Relaxed structures: InAl2P3

A uniaxial stress strained InAl2P3 along [010]. Positive strain is tensile. Indices refer to the conventional cell of the ordered crystal (Pmm2). On the cubic axes of the simpler crystal in which Al and In aren't told apart, [010] is of the type <110>. The atoms and the rest of the lattice relaxed, so that the only stress is the imposed one.

InAl2P3 (Pmm2), +1% uniaxial strain along [010], relaxed in r2SCAN (VASP):
{"group": "Pmm2", "cell": {"a": 3.963, "b": 12.032, "c": 5.579}, "sites": [["Al", "1a", 0, 0, 0.0036], ["Al", "1d", 0.5, 0.5, 0.4984], ["Al", "2h", 0.5, 0.1602, 0.5022], ["In", "2g", 0, 0.3286, 0.0005], ["P", "1b", 0, 0.5, 0.2658], ["P", "1c", 0.5, 0, 0.76], ["P", "2g", 0, 0.1555, 0.2635], ["P", "2h", 0.5, 0.3307, 0.72]]}

InAl2P3 (Pmm2), +1% uniaxial strain along [010], relaxed in PBE (VASP):
{"group": "Pmm2", "cell": {"a": 3.991, "b": 12.115, "c": 5.618}, "sites": [["Al", "1a", 0, 0, 0.0037], ["Al", "1d", 0.5, 0.5, 0.4982], ["Al", "2h", 0.5, 0.16, 0.5022], ["In", "2g", 0, 0.3284, 0.0004], ["P", "1b", 0, 0.5, 0.2661], ["P", "1c", 0.5, 0, 0.7603], ["P", "2g", 0, 0.1553, 0.2638], ["P", "2h", 0.5, 0.3306, 0.7194]]}

InAl2P3 (Pmm2), +2% uniaxial strain along [010], relaxed in r2SCAN (VASP):
{"group": "Pmm2", "cell": {"a": 3.963, "b": 12.151, "c": 5.55}, "sites": [["Al", "1a", 0, 0, 0.0041], ["Al", "1d", 0.5, 0.5, 0.4991], ["Al", "2h", 0.5, 0.1603, 0.5028], ["In", "2g", 0, 0.3286, 0.0015], ["P", "1b", 0, 0.5, 0.2652], ["P", "1c", 0.5, 0, 0.7593], ["P", "2g", 0, 0.1555, 0.2628], ["P", "2h", 0.5, 0.3306, 0.719]]}

InAl2P3 (Pmm2), +2% uniaxial strain along [010], relaxed in PBE (VASP):
{"group": "Pmm2", "cell": {"a": 3.99, "b": 12.234, "c": 5.589}, "sites": [["Al", "1a", 0, 0, 0.0043], ["Al", "1d", 0.5, 0.5, 0.499], ["Al", "2h", 0.5, 0.1601, 0.5029], ["In", "2g", 0, 0.3284, 0.0013], ["P", "1b", 0, 0.5, 0.2655], ["P", "1c", 0.5, 0, 0.7596], ["P", "2g", 0, 0.1553, 0.2632], ["P", "2h", 0.5, 0.3305, 0.7185]]}

InAl2P3 (Pmm2), +3% uniaxial strain along [010], relaxed in r2SCAN (VASP):
{"group": "Pmm2", "cell": {"a": 3.962, "b": 12.27, "c": 5.52}, "sites": [["Al", "1a", 0, 0, 0.0047], ["Al", "1d", 0.5, 0.5, 0.4999], ["Al", "2h", 0.5, 0.1604, 0.5034], ["In", "2g", 0, 0.3285, 0.0024], ["P", "1b", 0, 0.5, 0.2646], ["P", "1c", 0.5, 0, 0.7586], ["P", "2g", 0, 0.1555, 0.2622], ["P", "2h", 0.5, 0.3306, 0.7181]]}

InAl2P3 (Pmm2), +3% uniaxial strain along [010], relaxed in PBE (VASP):
{"group": "Pmm2", "cell": {"a": 3.99, "b": 12.354, "c": 5.56}, "sites": [["Al", "1a", 0, 0, 0.0049], ["Al", "1d", 0.5, 0.5, 0.4997], ["Al", "2h", 0.5, 0.1601, 0.5035], ["In", "2g", 0, 0.3284, 0.0022], ["P", "1b", 0, 0.5, 0.2649], ["P", "1c", 0.5, 0, 0.759], ["P", "2g", 0, 0.1553, 0.2626], ["P", "2h", 0.5, 0.3305, 0.7175]]}

InAl2P3 (Pmm2), +3% uniaxial strain along [010], other dimensions held, relaxed in r2SCAN (VASP):
{"group": "Pmm2", "cell": {"a": 3.963, "b": 12.27, "c": 5.608}, "sites": [["Al", "1a", 0, 0, 0.005], ["Al", "1d", 0.5, 0.5, 0.4995], ["Al", "2h", 0.5, 0.1604, 0.5033], ["In", "2g", 0, 0.3286, 0.002], ["P", "1b", 0, 0.5, 0.2644], ["P", "1c", 0.5, 0, 0.7587], ["P", "2g", 0, 0.1556, 0.2621], ["P", "2h", 0.5, 0.3306, 0.7188]]}

InAl2P3 (Pmm2), +3% uniaxial strain along [010], other dimensions held, relaxed in PBE (VASP):
{"group": "Pmm2", "cell": {"a": 3.991, "b": 12.354, "c": 5.647}, "sites": [["Al", "1a", 0, 0, 0.0052], ["Al", "1d", 0.5, 0.5, 0.4993], ["Al", "2h", 0.5, 0.1601, 0.5034], ["In", "2g", 0, 0.3284, 0.0018], ["P", "1b", 0, 0.5, 0.2647], ["P", "1c", 0.5, 0, 0.7591], ["P", "2g", 0, 0.1554, 0.2625], ["P", "2h", 0.5, 0.3305, 0.7182]]}
